Monoclinic Sr2CaB2O6 from first principles

This crystal was derived from Ba2CaB2O6 (C2/m) by replacing Ba by Sr.

How was it computed?
The geometry is from r2SCAN (our DFT code, 500 eV cutoff) under symmetry constraints. Single-point runs followed with the hybrid HSE06 (Quantum ESPRESSO) and TASK (GPAW). Values from PBEsol (our DFT code) follow a separate relaxation.

Computing times, on virtual CPUs of a shared AMD EPYC server
Method | k-points | One run
r2SCAN (our DFT code) | 5×5×4 | 43 s on 1 CPU
PBEsol (our DFT code) | 5×5×4 | 18 s on 1 CPU
r2SCAN+D4 (our DFT code) | 5×5×4 | 18 s on 1 CPU
TASK (GPAW) | 5×5×4 | not given
HSE06 (Quantum ESPRESSO) | 3×3×2 | not given
HSEsol (VASP) | 3×3×2 | not given
HSE06+BSE (VASP) | 5×5×4 | not given
One run is the wall time to compute the 11-atom cell from scratch, at fixed geometry with those k-points, plus any analysis of its bands, orbitals and charges, which differs between methods. The time of a method with +BSE in its name includes its semilocal bands and screening, but not the run whose gap it borrows.

TASK is a meta-GGA for band gaps, whose exchange depends strongly on the kinetic energy density, with LDA correlation.

Where are the atoms?
The crystal is monoclinic (C2/m). Its primitive cell in extended XYZ format, in Å:
11
Lattice="4.6401 -2.6431 0.0023 4.6401 2.6431 0.0023 -3.1316 0 5.6249" pbc="T T T"
B 3.398 0 1.421
B 2.751 0 4.208
O 2.151 0 0.849
O 3.997 0 4.781
O 4.064 -1.188 1.681
O 2.084 1.188 3.949
O 2.084 -1.188 3.949
O 4.064 1.188 1.681
Ca 0 0 0
Sr -0.239 0 3.843
Sr 6.387 0 1.786

What is known of its stability?
At 0 K, r2SCAN finds no imaginary vibration at the zone centre.

What does the calculation predict?
Property | Method and value
Band gap (eV) | r2SCAN gives 4.59, HSE06 gives 5.60, PBEsol gives 3.94, TASK gives 6.03
Formation energy (eV/atom) | r2SCAN gives −3.112, PBEsol gives −2.941
Volume per atom (Å³) | r2SCAN gives 12.55, PBEsol gives 12.34
Mean static permittivity | r2SCAN gives 11.5, PBEsol gives 12.7
Bulk modulus (GPa) | PBEsol gives 98
Harmonic-mean electron mass (m_e) | r2SCAN gives 0.596, PBEsol gives 0.572, TASK gives 0.724
Long-wavelength refractive index | r2SCAN gives 1.74, PBEsol gives 1.81

In r2SCAN the gap is direct; the valence edge is mainly O p. Excitons were added by the Bethe-Salpeter equation (HSE06+BSE, in VASP), on PBEsol bands moved rigidly to the gap of HSE06. The equation's k-mesh and limited bands can put its refractive index 5% off, or 10% near the absorption edge. HSE06's gap is often 1 to 3 eV too narrow in a wide-gap crystal, and about 1 eV in a thin film, which puts the excitons too low by as much, and an index up to 15% too high. In HSE06+BSE, the mean refractive index at 589 nm is 1.86.